Monoclinic TiCrNbC3 from first principles

TiCrNbC3 was built from TiTaNbC3 (P2/m; itself made from TaC by substitution) by replacing Ta by Cr.

We optimised the atoms and lattice with plane-wave PBE in GPAW, keeping the symmetry. We then ran SCAN (VASP) on the result. For comparison we relaxed it with the machine-learned potential PET-OMat-S.

Computing times, on virtual CPUs of a shared server
Method | k-points | One run
PBE (GPAW) | 6×10×4 | 5.8 min on 8 CPUs
SCAN (VASP) | 6×10×4 | not given
PET-OMat-S | n/a | 1.1 s on 1 CPU
One run is the wall time to compute the 12-atom cell from scratch, at fixed geometry with those k-points, plus any analysis of its bands, orbitals and charges, which differs between methods.

The density of states is a broadened average over interpolated bands, and can be 20% or more from the value at the Fermi level itself. The formation energy's elemental references include diamond-cubic C. The spins were started parallel, and another order may lie lower.

The crystal is monoclinic (P2/m). Its primitive cell in POSCAR format:
TiCrNbC3
1.0
5.3019 0 -0.0023
0 3.0829 0
-0.0033 0 7.4065
C Ti Nb Cr
6 2 2 2
Direct
0.6713 0 0.8216
0.1634 0.5 0.8241
0 0 0.5
0.8366 0.5 0.1759
0.5 0.5 0.5
0.3287 0 0.1784
0.3287 0 0.658
0.6713 0 0.342
0 0 0
0.5 0.5 0
0.1661 0.5 0.3306
0.8339 0.5 0.6694

At 0 K, PET-OMat-S finds no imaginary vibration in a supercell of 48 atoms.

Formation energy (eV/atom): PBE gives −0.434, PET-OMat-S gives −0.379
Spin moment per atom (μB): PBE gives 0.27, SCAN gives 0.35
Volume per atom (Å³): PBE gives 10.09, PET-OMat-S gives 10.15
Bulk modulus (GPa): PET-OMat-S gives 245
Density of states within 0.4 eV of E_F (states/eV per atom): PBE gives 0.47, SCAN gives 0.32

It has no band gap in PBE.